Relaxed structures: ZrO2

One point defect at a time was put into ZrO2: Zr vacancy; O interstitial. The perfect cell has 24 atoms. Its lattice was held, and the atoms relaxed.

A neutral O interstitial in ZrO2 (P42/mnm), 24-atom cell, relaxed in r2SCAN (VASP):
{"group": "Imm2", "cell": {"a": 6.887, "b": 13.04, "c": 6.887}, "sites": [["O", "2a", 0, 0, 0.3082], ["O", "2b", 0, 0.5, 0.3044], ["O", "2b", 0, 0.5, 0.6925], ["O", "4c", 0.1079, 0, 0.6974], ["O", "4d", 0, 0.2458, 0.6937], ["O", "4d", 0, 0.2506, 0.3084], ["O", "8e", 0.1909, 0.3726, 0.9851], ["O", "8e", 0.1949, 0.1252, 0.0094], ["Zr", "2a", 0, 0, 0.01], ["Zr", "2b", 0, 0.5, 0.9967], ["Zr", "4d", 0, 0.1268, 0.4986], ["Zr", "4d", 0, 0.2501, 0.0005], ["Zr", "4d", 0, 0.375, 0.5035]]}
